Computed properties of Re2S3Se (R3m)

This crystal was built from Mo2S3Se (R3m; itself made from MoS2 by substitution) by replacing Mo by Re.

How was it computed?
We optimised the atoms and lattice with plane-wave PBE+D3(BJ) in VASP, keeping the symmetry.

Computing times, on virtual CPUs of a shared server
Method | k-points | One run
PBE+D3(BJ) (VASP) | 13×13×13 | 3.1 min on 2 CPUs
r2SCAN (VASP) | 13×13×13 | 7.3 min on 2 CPUs
One run is the wall time to compute the 6-atom cell from scratch, at fixed geometry with those k-points, plus any analysis of its bands, orbitals and charges, which differs between methods.

A machine-learned potential finds that this structure, once disturbed, distorts and gains at least 61 meV per atom. The density of states is a broadened average over interpolated bands, and can be 20% or more from the value at the Fermi level itself. The formation energy's elemental references include the S8 molecule.

Where are the atoms?
data_Re2S3Se
_symmetry_space_group_name_H-M 'R3m'
_symmetry_Int_Tables_number 160
_cell_length_a 3.145
_cell_length_b 3.145
_cell_length_c 36.704
_cell_angle_alpha 90
_cell_angle_beta 90
_cell_angle_gamma 120
loop_
_atom_site_label
_atom_site_fract_x
_atom_site_fract_y
_atom_site_fract_z
S1 0 0 0.7085
S2 0 0 0.623
S3 0 0 0.2116
Se1 0 0 0.1204
Re1 0 0 0.9984
Re2 0 0 0.5039

What does the calculation predict?
Property | PBE+D3(BJ)
Formation energy (eV/atom) | −0.308
Volume per atom (Å³) | 17.46
Density of states at E_F (states/eV per atom) | 0.80

It has no band gap in PBE+D3(BJ), and the states at the Fermi level are mainly Re d.